Relaxed structures: VMoSe2

In VMoSe2, every Se atom was replaced by O, S or Te. Each began in the structure of VMoSe2, and the atoms and the lattice relaxed within its symmetry.

VMoTe2 (P-3m1), held on the lattice of VMoSe2, relaxed in PBE (VASP) (doubtful):
{"group": "P-3m1", "cell": {"a": 3.37, "c": 6.634}, "sites": [["Mo", "1b", 0, 0, 0.5], ["Te", "2d", "1/3", "2/3", 0.2381], ["V", "1a", 0, 0, 0]]}
